Relaxed structures: InTe

In InTe, a fraction x of the In atoms was replaced by Ga. Every composition used one cell of 8 atoms with 4 of these sites, and the atoms and the lattice relaxed.

In3GaTe4 (I422), unstable to distortion according to a learned potential, relaxed in PBE (VASP):
{"group": "I422", "cell": {"a": 8.483, "c": 7.196}, "sites": [["Ga", "2b", 0, 0, 0.5], ["In", "2a", 0, 0, 0], ["In", "4c", 0, 0.5, 0], ["Te", "8j", 0.1853, 0.3147, 0.25]]}

InGa3Te4 (I-42m), unstable to distortion according to a learned potential, relaxed in PBE (VASP):
{"group": "I-42m", "cell": {"a": 8.283, "c": 6.976}, "sites": [["Ga", "2a", 0, 0, 0], ["Ga", "4c", 0, 0.5, 0], ["In", "2b", 0, 0, 0.5], ["Te", "8i", 0.1834, 0.1834, 0.2323]]}
